Relaxed structures: Ga2InAsSb2

In Ga2InAsSb2, every As atom was replaced by N or P. Each began in the structure of Ga2InAsSb2, and the atoms and the lattice relaxed within its symmetry.

Ga2InPSb2 (P3m1), relaxed in PBEsol:
{"group": "P3m1", "cell": {"a": 4.259, "c": 10.544}, "sites": [["Ga", "1a", 0, 0, 0.0067], ["Ga", "1c", "2/3", "1/3", 0.3451], ["In", "1b", "1/3", "2/3", 0.6441], ["P", "1b", "1/3", "2/3", 0.4038], ["Sb", "1a", 0, 0, 0.7575], ["Sb", "1c", "2/3", "1/3", 0.0927]]}

Ga2InPSb2 (P3m1), held on the lattice of Ga2InAsSb2, relaxed in PBEsol:
{"group": "P3m1", "cell": {"a": 4.314, "c": 10.638}, "sites": [["Ga", "1a", 0, 0, 0.0065], ["Ga", "1c", "2/3", "1/3", 0.3449], ["In", "1b", "1/3", "2/3", 0.6451], ["P", "1b", "1/3", "2/3", 0.4047], ["Sb", "1a", 0, 0, 0.7567], ["Sb", "1c", "2/3", "1/3", 0.092]]}
